Computed properties of MgHfGeO5 (Cmc21)

This crystal was modelled from MgTi2O5 (Cmcm) by replacing Ti by Ge, then replacing 50% of the Ge by Hf in an ordered pattern.

The geometry is from r2SCAN (our DFT code, 500 eV cutoff) under symmetry constraints. Single-point runs followed with the hybrid HSE06 (VASP). Values from PBEsol (our DFT code) follow a separate relaxation.

Computing times, on virtual CPUs of a shared AMD EPYC server
Method | k-points | One run
r2SCAN (our DFT code) | 7×7×3 | 1.7 min on 1 CPU
PBEsol (our DFT code) | 7×7×3 | 52 s on 1 CPU
r2SCAN+D3(BJ)-ATM (our DFT code) | 7×7×3 | 93 s on 1 CPU
TM (VASP) | 7×7×3 | not given
DD-r2SCANH (our DFT code) | 4×4×2 | 89 s on 2 CPUs
HSE06 (VASP) | 4×4×2 | not given
One run is the wall time to compute the 16-atom cell from scratch, at fixed geometry with those k-points, plus any analysis of its bands, orbitals and charges, which differs between methods. One run of DD-r2SCANH (our DFT code) leaves out the run for its permittivity.

Property | Method and value
Band gap (eV) | r2SCAN gives 4.37, HSE06 gives 5.50, PBEsol gives 3.61
Formation energy (eV/atom) | r2SCAN gives −2.767, PBEsol gives −2.610
Volume per atom (Å³) | r2SCAN gives 11.94, PBEsol gives 12.00
Mean static permittivity | r2SCAN gives 13.4, PBEsol gives 13.6

In r2SCAN the gap is nearly direct; the valence edge is mainly O p. The hybrid DD-r2SCANH in our DFT code disagrees on the band gap, giving 6.90 eV.

At 0 K, r2SCAN finds no imaginary vibration at the zone centre, though the machine-learned potential MACE-MPA-0 finds it unstable, with imaginary vibration in a supercell of 64 atoms (down to 96i cm⁻¹). Its r2SCAN energy of mixing from MgGe2O5 and MgHf2O5 in the Cmcm structure is +39 meV/atom.

The crystal is orthorhombic (Cmc21). Its primitive cell in extended XYZ format, in Å:
16
Lattice="1.9086 -5.0001 0 1.9086 5.0001 0 0 0 10.0123" pbc="T T T"
O 1.909 2.806 2.631
O 1.909 -2.806 7.637
O 1.909 -4.351 1.059
O 1.909 4.657 8.832
O 1.909 4.351 6.065
O 1.909 -4.657 3.825
O 1.909 -1.914 0.527
O 1.909 1.901 9.374
O 1.909 1.914 5.533
O 1.909 -1.901 4.368
Mg 1.909 -3.121 2.587
Mg 1.909 3.121 7.593
Hf 1.909 -3.7 5.688
Hf 1.909 3.7 0.681
Ge 1.909 3.612 4.347
Ge 1.909 -3.612 9.353